Relaxed structures: NbV3O8

In NbV3O8, a fraction x of the V atoms was replaced by Ta. Every composition used one cell of 12 atoms with 3 of these sites, and the atoms and the lattice relaxed.

NbTaV2O8 (Pm), spin-polarized, relaxed in PBE (VASP):
{"group": "Pm", "cell": {"a": 4.726, "b": 3.035, "c": 9.473, "beta": 90.47}, "sites": [["Nb", "1a", 0.019, 0, 0.9824], ["O", "1a", 0.2981, 0, 0.8457], ["O", "1a", 0.3006, 0, 0.3493], ["O", "1a", 0.6883, 0, 0.1544], ["O", "1a", 0.6979, 0, 0.6493], ["O", "1b", 0.1931, 0.5, 0.1006], ["O", "1b", 0.1968, 0.5, 0.6007], ["O", "1b", 0.792, 0.5, 0.9008], ["O", "1b", 0.8003, 0.5, 0.4036], ["Ta", "1b", 0.5122, 0.5, 0.2632], ["V", "1a", 0.9977, 0, 0.5185], ["V", "1b", 0.504, 0.5, 0.7316]]}
